Relaxed structures: Ba2Hf2Se3Te3

Hydrostatic pressure was applied to Ba2Hf2Se3Te3. The atoms and the lattice relaxed at each pressure.

Ba2Hf2Se3Te3 (P-6m2), at 1 GPa, relaxed in PBE (VASP):
{"group": "P-6m2", "cell": {"a": 7.488, "c": 6.465}, "sites": [["Ba", "1d", "1/3", "2/3", 0.5], ["Ba", "1e", "2/3", "1/3", 0], ["Hf", "2g", 0, 0, 0.2607], ["Se", "3k", 0.3363, 0.1682, 0.5], ["Te", "3j", 0.1787, 0.3573, 0]]}

Ba2Hf2Se3Te3 (P-6m2), at 2 GPa, relaxed in PBE (VASP):
{"group": "P-6m2", "cell": {"a": 7.424, "c": 6.41}, "sites": [["Ba", "1d", "1/3", "2/3", 0.5], ["Ba", "1e", "2/3", "1/3", 0], ["Hf", "2g", 0, 0, 0.2608], ["Se", "3k", 0.3397, 0.1699, 0.5], ["Te", "3j", 0.1797, 0.3594, 0]]}

Ba2Hf2Se3Te3 (P-6m2), at 3 GPa, relaxed in PBE (VASP):
{"group": "P-6m2", "cell": {"a": 7.368, "c": 6.361}, "sites": [["Ba", "1d", "1/3", "2/3", 0.5], ["Ba", "1e", "2/3", "1/3", 0], ["Hf", "2g", 0, 0, 0.2608], ["Se", "3k", 0.3426, 0.1713, 0.5], ["Te", "3j", 0.1805, 0.3611, 0]]}

Ba2Hf2Se3Te3 (P-6m2), at 4 GPa, relaxed in PBE (VASP):
{"group": "P-6m2", "cell": {"a": 7.319, "c": 6.316}, "sites": [["Ba", "1d", "1/3", "2/3", 0.5], ["Ba", "1e", "2/3", "1/3", 0], ["Hf", "2g", 0, 0, 0.2608], ["Se", "3k", 0.3452, 0.1726, 0.5], ["Te", "3j", 0.1813, 0.3625, 0]]}
